Computed properties of Co3Ni4Ag (P2/m)

Co3Ni4Ag was built from Co3Ni4Cu (P2/m; itself made from Ni by substitution) by replacing Cu by Ag.

Quantum ESPRESSO relaxed the cell in PBE, with GBRV 1.5 ultrasoft PBE pseudopotentials, cutoffs of 50 Ry for the orbitals and 400 Ry for the density, and Gaussian smearing of 0.1 eV. A copy was also relaxed with the machine-learned potential SevenNet-0.

Computing times, on virtual CPUs of a shared server
Method | k-points | One run
PBE (Quantum ESPRESSO) | 9×8×9 | 11 min on 16 CPUs
revTPSS (VASP) | 9×8×9 | not given
SevenNet-0 | n/a | under 1 s on 1 CPU
One run is the wall time to compute the 8-atom cell from scratch, at fixed geometry with those k-points, plus any analysis of its bands, orbitals and charges, which differs between methods.

The density of states is a broadened average over interpolated bands, and can be 20% or more from the value at the Fermi level itself. The spins were started parallel, and another order may lie lower.

data_Co3Ni4Ag
_symmetry_space_group_name_H-M 'P2/m'
_symmetry_Int_Tables_number 10
_cell_length_a 4.386
_cell_length_b 5.137
_cell_length_c 4.422
_cell_angle_alpha 90
_cell_angle_beta 108.88
_cell_angle_gamma 90
loop_
_atom_site_label
_atom_site_fract_x
_atom_site_fract_y
_atom_site_fract_z
Co1 0 0.2324 0.5
Co2 0.5 0.5 0.5
Ni1 0 0 0
Ni2 0.5 0 0.5
Ni3 0.5 0.2386 0
Ag1 0 0.5 0

At 0 K, SevenNet-0 finds no imaginary vibration in a supercell of 64 atoms. In PBE it is unstable against its elements.

Property | PBE | SevenNet-0
Formation energy (eV/atom) | 0.181 | 0.197
Spin moment per atom (μB) | 0.99 | n/a
Volume per atom (Å³) | 11.78 | 11.74
Bulk modulus (GPa) | n/a | 186
Density of states at E_F (states/eV per atom) | 1.30 | n/a

It has no band gap in PBE, and the states at the Fermi level are mainly Ni d and Co d.